Relaxed structures: Ca2Au9Sn

In Ca2Au9Sn, one Au atom in 27 (6-fold site) was replaced by Pd or Cd. All runs used one cell of 36 atoms, in which the atoms and the lattice relaxed.

Ca2Au9Sn (C2/m), relaxed in r2SCAN (doubtful: the cell's symmetry or starting geometry may have kept it from a lower structure):
{"group": "C2/m", "cell": {"a": 9.717, "b": 5.615, "c": 9.709, "beta": 109.5}, "sites": [["Au", "2a", 0, 0, 0], ["Au", "4i", 0.0878, 0, 0.7567], ["Au", "4i", 0.1686, 0, 0.501], ["Au", "8j", 0.1655, 0.254, 0.2419], ["Ca", "4i", 0.1361, 0.5, 0.9085], ["Sn", "2d", 0, 0.5, 0.5]]}

Ca2Au9Sn (C2/m), relaxed in PBEsol:
{"group": "C2/m", "cell": {"a": 9.612, "b": 5.554, "c": 9.648, "beta": 109.51}, "sites": [["Au", "2a", 0, 0, 0], ["Au", "4i", 0.0877, 0, 0.7565], ["Au", "4i", 0.1673, 0, 0.5011], ["Au", "8j", 0.1657, 0.2533, 0.2436], ["Ca", "4i", 0.1369, 0.5, 0.9104], ["Sn", "2d", 0, 0.5, 0.5]]}

Ca2Au9Sn (C2/m), relaxed in HSE06:
{"group": "C2/m", "cell": {"a": 9.727, "b": 5.614, "c": 9.765, "beta": 109.24}, "sites": [["Au", "2a", 0, 0, 0], ["Au", "4i", 0.0859, 0, 0.754], ["Au", "4i", 0.1708, 0, 0.5015], ["Au", "8j", 0.166, 0.2535, 0.2423], ["Ca", "4i", 0.1356, 0.5, 0.908], ["Sn", "2d", 0, 0.5, 0.5]]}

Ca2Au9Sn (C2/m), relaxed in HSEsol:
{"group": "C2/m", "cell": {"a": 9.607, "b": 5.549, "c": 9.665, "beta": 109.38}, "sites": [["Au", "2a", 0, 0, 0], ["Au", "4i", 0.0866, 0, 0.7551], ["Au", "4i", 0.1689, 0, 0.5015], ["Au", "8j", 0.1659, 0.2532, 0.2434], ["Ca", "4i", 0.136, 0.5, 0.9084], ["Sn", "2d", 0, 0.5, 0.5]]}

Pd substituting for Au (6-fold site) in Ca2Au9Sn (C2/m), 1 in 27, relaxed in r2SCAN:
{"group": "C2/m", "cell": {"a": 9.7, "b": 16.791, "c": 9.692, "beta": 109.25}, "sites": [["Au", "4g", 0, 0.3319, 0], ["Au", "4i", 0.0871, 0, 0.7604], ["Au", "4i", 0.1627, 0, 0.5009], ["Au", "8j", 0.0846, 0.3328, 0.752], ["Au", "8j", 0.1647, 0.084, 0.2361], ["Au", "8j", 0.1653, 0.4185, 0.2393], ["Au", "8j", 0.1672, 0.2486, 0.2425], ["Au", "8j", 0.1767, 0.3376, 0.5016], ["Ca", "4i", 0.1381, 0.5, 0.9104], ["Ca", "8j", 0.1349, 0.1657, 0.9104], ["Pd", "2a", 0, 0, 0], ["Sn", "2d", 0, 0.5, 0.5], ["Sn", "4h", 0, 0.1691, 0.5]]}

Pd substituting for Au (6-fold site) in Ca2Au9Sn (C2/m), 1 in 27, relaxed in PBEsol:
{"group": "C2/m", "cell": {"a": 9.587, "b": 16.623, "c": 9.642, "beta": 109.54}, "sites": [["Au", "4g", 0, 0.3326, 0], ["Au", "4i", 0.0888, 0, 0.7612], ["Au", "4i", 0.1618, 0, 0.5006], ["Au", "8j", 0.0885, 0.333, 0.7573], ["Au", "8j", 0.1639, 0.0838, 0.2403], ["Au", "8j", 0.1653, 0.4181, 0.2432], ["Au", "8j", 0.1661, 0.249, 0.2456], ["Au", "8j", 0.1677, 0.3362, 0.5015], ["Ca", "4i", 0.1402, 0.5, 0.9123], ["Ca", "8j", 0.1365, 0.1655, 0.9126], ["Pd", "2a", 0, 0, 0], ["Sn", "2d", 0, 0.5, 0.5], ["Sn", "4h", 0, 0.1699, 0.5]]}

Pd substituting for Au (6-fold site) in Ca2Au9Sn (C2/m), 1 in 27, relaxed in HSE06:
{"group": "C2/m", "cell": {"a": 9.7, "b": 16.799, "c": 9.758, "beta": 109.18}, "sites": [["Au", "4g", 0, 0.3332, 0], ["Au", "4i", 0.0864, 0, 0.7577], ["Au", "4i", 0.1657, 0, 0.5014], ["Au", "8j", 0.0858, 0.3328, 0.7536], ["Au", "8j", 0.1648, 0.0839, 0.2398], ["Au", "8j", 0.1656, 0.4182, 0.2421], ["Au", "8j", 0.1661, 0.2488, 0.2424], ["Au", "8j", 0.173, 0.3352, 0.5018], ["Ca", "4i", 0.1389, 0.5, 0.9098], ["Ca", "8j", 0.135, 0.1652, 0.9104], ["Pd", "2a", 0, 0, 0], ["Sn", "2d", 0, 0.5, 0.5], ["Sn", "4h", 0, 0.1719, 0.5]]}

Pd substituting for Au (6-fold site) in Ca2Au9Sn (C2/m), 1 in 27, relaxed in HSEsol:
{"group": "C2/m", "cell": {"a": 9.572, "b": 16.617, "c": 9.678, "beta": 109.67}, "sites": [["Au", "4g", 0, 0.3327, 0], ["Au", "4i", 0.0897, 0, 0.7616], ["Au", "4i", 0.1609, 0, 0.5013], ["Au", "8j", 0.0901, 0.3331, 0.7595], ["Au", "8j", 0.1636, 0.0838, 0.2423], ["Au", "8j", 0.1646, 0.3358, 0.5018], ["Au", "8j", 0.1648, 0.418, 0.2445], ["Au", "8j", 0.1656, 0.2491, 0.2468], ["Ca", "4i", 0.1407, 0.5, 0.9105], ["Ca", "8j", 0.1361, 0.1654, 0.9106], ["Pd", "2a", 0, 0, 0], ["Sn", "2d", 0, 0.5, 0.5], ["Sn", "4h", 0, 0.1709, 0.5]]}

Cd substituting for Au (6-fold site) in Ca2Au9Sn (C2/m), 1 in 27, relaxed in r2SCAN (doubtful: the cells may differ in a second way, such as a distortion that only some of them made, so their differences needn't come from the stated change):
{"group": "C2/m", "cell": {"a": 9.886, "b": 16.872, "c": 9.521, "beta": 107.33}, "sites": [["Au", "4g", 0, 0.3302, 0], ["Au", "4i", 0.0681, 0, 0.7266], ["Au", "4i", 0.218, 0, 0.4968], ["Au", "8j", 0.064, 0.341, 0.7166], ["Au", "8j", 0.1699, 0.0869, 0.2203], ["Au", "8j", 0.1705, 0.4188, 0.2241], ["Au", "8j", 0.1724, 0.2482, 0.2325], ["Au", "8j", 0.2124, 0.332, 0.5004], ["Ca", "4i", 0.1257, 0.5, 0.9064], ["Ca", "8j", 0.1261, 0.172, 0.8992], ["Cd", "2a", 0, 0, 0], ["Sn", "2d", 0, 0.5, 0.5], ["Sn", "4h", 0, 0.1261, 0.5]]}

Cd substituting for Au (6-fold site) in Ca2Au9Sn (C2/m), 1 in 27, relaxed in PBEsol (doubtful: the cells may differ in a second way, such as a distortion that only some of them made, so their differences needn't come from the stated change):
{"group": "C2/m", "cell": {"a": 9.734, "b": 16.662, "c": 9.489, "beta": 107.5}, "sites": [["Au", "4g", 0, 0.3317, 0], ["Au", "4i", 0.0706, 0, 0.7304], ["Au", "4i", 0.2081, 0, 0.4988], ["Au", "8j", 0.0698, 0.3368, 0.7279], ["Au", "8j", 0.1691, 0.0858, 0.2276], ["Au", "8j", 0.1698, 0.4183, 0.2304], ["Au", "8j", 0.1701, 0.2482, 0.2352], ["Au", "8j", 0.2004, 0.332, 0.5005], ["Ca", "4i", 0.1271, 0.5, 0.9078], ["Ca", "8j", 0.1302, 0.1708, 0.9039], ["Cd", "2a", 0, 0, 0], ["Sn", "2d", 0, 0.5, 0.5], ["Sn", "4h", 0, 0.1373, 0.5]]}

Cd substituting for Au (6-fold site) in Ca2Au9Sn (C2/m), 1 in 27, relaxed in HSE06 (doubtful: the cells may differ in a second way, such as a distortion that only some of them made, so their differences needn't come from the stated change):
{"group": "C2/m", "cell": {"a": 9.869, "b": 16.918, "c": 9.584, "beta": 107.46}, "sites": [["Au", "4g", 0, 0.3315, 0], ["Au", "4i", 0.0699, 0, 0.7278], ["Au", "4i", 0.2139, 0, 0.4981], ["Au", "8j", 0.0685, 0.3383, 0.724], ["Au", "8j", 0.1686, 0.0863, 0.2257], ["Au", "8j", 0.1695, 0.4185, 0.2293], ["Au", "8j", 0.1698, 0.2482, 0.2349], ["Au", "8j", 0.2062, 0.3321, 0.5009], ["Ca", "4i", 0.1269, 0.5, 0.9063], ["Ca", "8j", 0.1291, 0.1711, 0.9006], ["Cd", "2a", 0, 0, 0], ["Sn", "2d", 0, 0.5, 0.5], ["Sn", "4h", 0, 0.1308, 0.5]]}

Cd substituting for Au (6-fold site) in Ca2Au9Sn (C2/m), 1 in 27, relaxed in HSEsol (doubtful: the cells may differ in a second way, such as a distortion that only some of them made, so their differences needn't come from the stated change):
{"group": "C2/m", "cell": {"a": 9.72, "b": 16.718, "c": 9.485, "beta": 107.34}, "sites": [["Au", "4g", 0, 0.3317, 0], ["Au", "4i", 0.07, 0, 0.7285], ["Au", "4i", 0.2119, 0, 0.4987], ["Au", "8j", 0.0688, 0.3376, 0.7248], ["Au", "8j", 0.1684, 0.086, 0.2271], ["Au", "8j", 0.1694, 0.4185, 0.2302], ["Au", "8j", 0.1697, 0.2482, 0.2354], ["Au", "8j", 0.2054, 0.3323, 0.5007], ["Ca", "4i", 0.1268, 0.5, 0.9065], ["Ca", "8j", 0.1296, 0.1711, 0.9013], ["Cd", "2a", 0, 0, 0], ["Sn", "2d", 0, 0.5, 0.5], ["Sn", "4h", 0, 0.1338, 0.5]]}
